Relaxed structures: Ga3BP4

Biaxial strain was applied to Ga3BP4 in the (001) plane. Positive strain is tensile. The atoms and the rest of the lattice relaxed, so that the only stress is the imposed one.

Ga3BP4 (P-4m2), relaxed in HSE06 (our DFT code):
{"group": "P-4m2", "cell": {"a": 3.669, "c": 10.684}, "sites": [["B", "1c", 0.5, 0.5, 0.5], ["Ga", "1b", 0.5, 0.5, 0], ["Ga", "2e", 0, 0, 0.2662], ["P", "2g", 0, 0.5, 0.1333], ["P", "2g", 0, 0.5, 0.599]]}

Ga3BP4 (P-4m2), relaxed in LDA (GPAW):
{"group": "P-4m2", "cell": {"a": 3.648, "c": 10.632}, "sites": [["B", "1c", 0.5, 0.5, 0.5], ["Ga", "1b", 0.5, 0.5, 0], ["Ga", "2e", 0, 0, 0.2672], ["P", "2g", 0, 0.5, 0.1338], ["P", "2g", 0, 0.5, 0.5972]]}

Ga3BP4 (P-4m2), relaxed in OFR2 (VASP):
{"group": "P-4m2", "cell": {"a": 3.659, "c": 10.608}, "sites": [["B", "1c", 0.5, 0.5, 0.5], ["Ga", "1b", 0.5, 0.5, 0], ["Ga", "2e", 0, 0, 0.2655], ["P", "2g", 0, 0.5, 0.133], ["P", "2g", 0, 0.5, 0.6]]}

Ga3BP4 (P-4m2), relaxed in rSCAN (VASP):
{"group": "P-4m2", "cell": {"a": 3.665, "c": 10.648}, "sites": [["B", "1c", 0.5, 0.5, 0.5], ["Ga", "1b", 0.5, 0.5, 0], ["Ga", "2e", 0, 0, 0.2659], ["P", "2g", 0, 0.5, 0.1332], ["P", "2g", 0, 0.5, 0.5997]]}

Ga3BP4 (P-4m2), +0.75% biaxial strain in the (001) plane, relaxed in HSE06 (our DFT code):
{"group": "P-4m2", "cell": {"a": 3.696, "c": 10.626}, "sites": [["B", "1c", 0.5, 0.5, 0.5], ["Ga", "1b", 0.5, 0.5, 0], ["Ga", "2e", 0, 0, 0.2661], ["P", "2g", 0, 0.5, 0.1332], ["P", "2g", 0, 0.5, 0.5992]]}

Ga3BP4 (P-4m2), +0.75% biaxial strain in the (001) plane, relaxed in PBEsol (our DFT code):
{"group": "P-4m2", "cell": {"a": 3.682, "c": 10.566}, "sites": [["B", "1c", 0.5, 0.5, 0.5], ["Ga", "1b", 0.5, 0.5, 0], ["Ga", "2e", 0, 0, 0.2665], ["P", "2g", 0, 0.5, 0.1334], ["P", "2g", 0, 0.5, 0.5985]]}

Ga3BP4 (P-4m2), +0.75% biaxial strain in the (001) plane, relaxed in r2SCAN (our DFT code):
{"group": "P-4m2", "cell": {"a": 3.697, "c": 10.596}, "sites": [["B", "1c", 0.5, 0.5, 0.5], ["Ga", "1b", 0.5, 0.5, 0], ["Ga", "2e", 0, 0, 0.2656], ["P", "2g", 0, 0.5, 0.133], ["P", "2g", 0, 0.5, 0.6001]]}

Ga3BP4 (P-4m2), +0.75% biaxial strain in the (001) plane, relaxed in LDA (GPAW):
{"group": "P-4m2", "cell": {"a": 3.676, "c": 10.566}, "sites": [["B", "1c", 0.5, 0.5, 0.5], ["Ga", "1b", 0.5, 0.5, 0], ["Ga", "2e", 0, 0, 0.2672], ["P", "2g", 0, 0.5, 0.1338], ["P", "2g", 0, 0.5, 0.5973]]}

Ga3BP4 (P-4m2), +0.75% biaxial strain in the (001) plane, relaxed in OFR2 (VASP):
{"group": "P-4m2", "cell": {"a": 3.686, "c": 10.564}, "sites": [["B", "1c", 0.5, 0.5, 0.5], ["Ga", "1b", 0.5, 0.5, 0], ["Ga", "2e", 0, 0, 0.2658], ["P", "2g", 0, 0.5, 0.1331], ["P", "2g", 0, 0.5, 0.6]]}

Ga3BP4 (P-4m2), +0.75% biaxial strain in the (001) plane, relaxed in rSCAN (VASP):
{"group": "P-4m2", "cell": {"a": 3.692, "c": 10.602}, "sites": [["B", "1c", 0.5, 0.5, 0.5], ["Ga", "1b", 0.5, 0.5, 0], ["Ga", "2e", 0, 0, 0.2657], ["P", "2g", 0, 0.5, 0.1331], ["P", "2g", 0, 0.5, 0.5999]]}

Ga3BP4 (P-4m2), +1.5% biaxial strain in the (001) plane, relaxed in HSE06 (our DFT code):
{"group": "P-4m2", "cell": {"a": 3.724, "c": 10.567}, "sites": [["B", "1c", 0.5, 0.5, 0.5], ["Ga", "1b", 0.5, 0.5, 0], ["Ga", "2e", 0, 0, 0.2661], ["P", "2g", 0, 0.5, 0.1332], ["P", "2g", 0, 0.5, 0.5994]]}

Ga3BP4 (P-4m2), +1.5% biaxial strain in the (001) plane, relaxed in PBEsol (our DFT code):
{"group": "P-4m2", "cell": {"a": 3.709, "c": 10.503}, "sites": [["B", "1c", 0.5, 0.5, 0.5], ["Ga", "1b", 0.5, 0.5, 0], ["Ga", "2e", 0, 0, 0.2664], ["P", "2g", 0, 0.5, 0.1334], ["P", "2g", 0, 0.5, 0.5987]]}

Ga3BP4 (P-4m2), +1.5% biaxial strain in the (001) plane, relaxed in r2SCAN (our DFT code):
{"group": "P-4m2", "cell": {"a": 3.724, "c": 10.538}, "sites": [["B", "1c", 0.5, 0.5, 0.5], ["Ga", "1b", 0.5, 0.5, 0], ["Ga", "2e", 0, 0, 0.2655], ["P", "2g", 0, 0.5, 0.133], ["P", "2g", 0, 0.5, 0.6003]]}

Ga3BP4 (P-4m2), +1.5% biaxial strain in the (001) plane, relaxed in LDA (GPAW):
{"group": "P-4m2", "cell": {"a": 3.703, "c": 10.499}, "sites": [["B", "1c", 0.5, 0.5, 0.5], ["Ga", "1b", 0.5, 0.5, 0], ["Ga", "2e", 0, 0, 0.2671], ["P", "2g", 0, 0.5, 0.1337], ["P", "2g", 0, 0.5, 0.5974]]}

Ga3BP4 (P-4m2), +1.5% biaxial strain in the (001) plane, relaxed in OFR2 (VASP):
{"group": "P-4m2", "cell": {"a": 3.714, "c": 10.503}, "sites": [["B", "1c", 0.5, 0.5, 0.5], ["Ga", "1b", 0.5, 0.5, 0], ["Ga", "2e", 0, 0, 0.2657], ["P", "2g", 0, 0.5, 0.133], ["P", "2g", 0, 0.5, 0.6002]]}

Ga3BP4 (P-4m2), +1.5% biaxial strain in the (001) plane, relaxed in rSCAN (VASP):
{"group": "P-4m2", "cell": {"a": 3.719, "c": 10.543}, "sites": [["B", "1c", 0.5, 0.5, 0.5], ["Ga", "1b", 0.5, 0.5, 0], ["Ga", "2e", 0, 0, 0.2657], ["P", "2g", 0, 0.5, 0.1331], ["P", "2g", 0, 0.5, 0.6001]]}

Ga3BP4 (P-4m2), +2.25% biaxial strain in the (001) plane, relaxed in HSE06 (our DFT code):
{"group": "P-4m2", "cell": {"a": 3.751, "c": 10.508}, "sites": [["B", "1c", 0.5, 0.5, 0.5], ["Ga", "1b", 0.5, 0.5, 0], ["Ga", "2e", 0, 0, 0.266], ["P", "2g", 0, 0.5, 0.1332], ["P", "2g", 0, 0.5, 0.5995]]}

Ga3BP4 (P-4m2), +2.25% biaxial strain in the (001) plane, relaxed in PBEsol (our DFT code):
{"group": "P-4m2", "cell": {"a": 3.737, "c": 10.439}, "sites": [["B", "1c", 0.5, 0.5, 0.5], ["Ga", "1b", 0.5, 0.5, 0], ["Ga", "2e", 0, 0, 0.2665], ["P", "2g", 0, 0.5, 0.1334], ["P", "2g", 0, 0.5, 0.5987]]}

Ga3BP4 (P-4m2), +2.25% biaxial strain in the (001) plane, relaxed in r2SCAN (our DFT code):
{"group": "P-4m2", "cell": {"a": 3.752, "c": 10.479}, "sites": [["B", "1c", 0.5, 0.5, 0.5], ["Ga", "1b", 0.5, 0.5, 0], ["Ga", "2e", 0, 0, 0.2655], ["P", "2g", 0, 0.5, 0.1329], ["P", "2g", 0, 0.5, 0.6004]]}

Ga3BP4 (P-4m2), +2.25% biaxial strain in the (001) plane, relaxed in LDA (GPAW):
{"group": "P-4m2", "cell": {"a": 3.73, "c": 10.431}, "sites": [["B", "1c", 0.5, 0.5, 0.5], ["Ga", "1b", 0.5, 0.5, 0], ["Ga", "2e", 0, 0, 0.2672], ["P", "2g", 0, 0.5, 0.1337], ["P", "2g", 0, 0.5, 0.5975]]}

Ga3BP4 (P-4m2), +2.25% biaxial strain in the (001) plane, relaxed in OFR2 (VASP):
{"group": "P-4m2", "cell": {"a": 3.741, "c": 10.439}, "sites": [["B", "1c", 0.5, 0.5, 0.5], ["Ga", "1b", 0.5, 0.5, 0], ["Ga", "2e", 0, 0, 0.2657], ["P", "2g", 0, 0.5, 0.133], ["P", "2g", 0, 0.5, 0.6004]]}

Ga3BP4 (P-4m2), +2.25% biaxial strain in the (001) plane, relaxed in rSCAN (VASP):
{"group": "P-4m2", "cell": {"a": 3.747, "c": 10.487}, "sites": [["B", "1c", 0.5, 0.5, 0.5], ["Ga", "1b", 0.5, 0.5, 0], ["Ga", "2e", 0, 0, 0.2656], ["P", "2g", 0, 0.5, 0.133], ["P", "2g", 0, 0.5, 0.6003]]}

Ga3BP4 (P-4m2), +2.25% biaxial strain in the (001) plane, other dimensions held, relaxed in HSE06 (our DFT code):
{"group": "P-4m2", "cell": {"a": 3.751, "c": 10.685}, "sites": [["B", "1c", 0.5, 0.5, 0.5], ["Ga", "1b", 0.5, 0.5, 0], ["Ga", "2e", 0, 0, 0.2659], ["P", "2g", 0, 0.5, 0.1331], ["P", "2g", 0, 0.5, 0.5997]]}

Ga3BP4 (P-4m2), +2.25% biaxial strain in the (001) plane, other dimensions held, relaxed in PBEsol (our DFT code):
{"group": "P-4m2", "cell": {"a": 3.737, "c": 10.628}, "sites": [["B", "1c", 0.5, 0.5, 0.5], ["Ga", "1b", 0.5, 0.5, 0], ["Ga", "2e", 0, 0, 0.2662], ["P", "2g", 0, 0.5, 0.1333], ["P", "2g", 0, 0.5, 0.599]]}

Ga3BP4 (P-4m2), +2.25% biaxial strain in the (001) plane, other dimensions held, relaxed in r2SCAN (our DFT code):
{"group": "P-4m2", "cell": {"a": 3.752, "c": 10.654}, "sites": [["B", "1c", 0.5, 0.5, 0.5], ["Ga", "1b", 0.5, 0.5, 0], ["Ga", "2e", 0, 0, 0.2653], ["P", "2g", 0, 0.5, 0.1329], ["P", "2g", 0, 0.5, 0.6006]]}

Ga3BP4 (P-4m2), +2.25% biaxial strain in the (001) plane, other dimensions held, relaxed in LDA (GPAW):
{"group": "P-4m2", "cell": {"a": 3.73, "c": 10.632}, "sites": [["B", "1c", 0.5, 0.5, 0.5], ["Ga", "1b", 0.5, 0.5, 0], ["Ga", "2e", 0, 0, 0.2668], ["P", "2g", 0, 0.5, 0.1336], ["P", "2g", 0, 0.5, 0.5979]]}

Ga3BP4 (P-4m2), +2.25% biaxial strain in the (001) plane, other dimensions held, relaxed in OFR2 (VASP):
{"group": "P-4m2", "cell": {"a": 3.741, "c": 10.608}, "sites": [["B", "1c", 0.5, 0.5, 0.5], ["Ga", "1b", 0.5, 0.5, 0], ["Ga", "2e", 0, 0, 0.2655], ["P", "2g", 0, 0.5, 0.1329], ["P", "2g", 0, 0.5, 0.6006]]}

Ga3BP4 (P-4m2), +2.25% biaxial strain in the (001) plane, other dimensions held, relaxed in rSCAN (VASP):
{"group": "P-4m2", "cell": {"a": 3.747, "c": 10.651}, "sites": [["B", "1c", 0.5, 0.5, 0.5], ["Ga", "1b", 0.5, 0.5, 0], ["Ga", "2e", 0, 0, 0.2658], ["P", "2g", 0, 0.5, 0.1331], ["P", "2g", 0, 0.5, 0.6003]]}
